Relaxed structures: ZnHfO3

In ZnHfO3, a fraction x of the Hf atoms was replaced by Ge. Every composition used one cell of 10 atoms with 2 of these sites, and the atoms and the lattice relaxed.

Zn2HfGeO6 (R3), relaxed in PBEsol (VASP):
{"group": "R3", "cell": {"a": 5.138, "c": 13.752}, "sites": [["Ge", "3a", 0, 0, 0.0026], ["Hf", "3a", 0, 0, 0.4985], ["O", "9b", 0.0217, 0.3045, 0.0898], ["O", "9b", 0.0414, 0.7051, 0.5966], ["Zn", "3a", 0, 0, 0.2267], ["Zn", "3a", 0, 0, 0.7158]]}
